Relaxed structures: VSnS2Se2

In a sheet of VSnS2Se2, a fraction x of the Sn atoms was replaced by Pt. Every composition used one cell of 12 atoms with 2 of these sites, and the atoms and the in-plane lattice relaxed.

A sheet of V2SnPtS4Se4, spin-polarized, unstable to distortion according to a learned potential, relaxed in PBE (VASP):
12
Lattice="0 -6.9648 0 6.3229 3.4824 0 0 0 16.2368" pbc="T T F"
Se 2.011 -3.588 6.558
Se 2.011 0.105 6.558
S 5.39 -1.741 6.76
S 5.228 1.741 6.853
V 0 -3.482 8.118
Sn 3.161 -1.741 8.118
V 0 0 8.118
Pt 3.161 1.741 8.118
S 1.095 -5.224 9.384
S 0.933 -1.741 9.477
Se 4.312 -3.588 9.679
Se 4.312 0.105 9.679
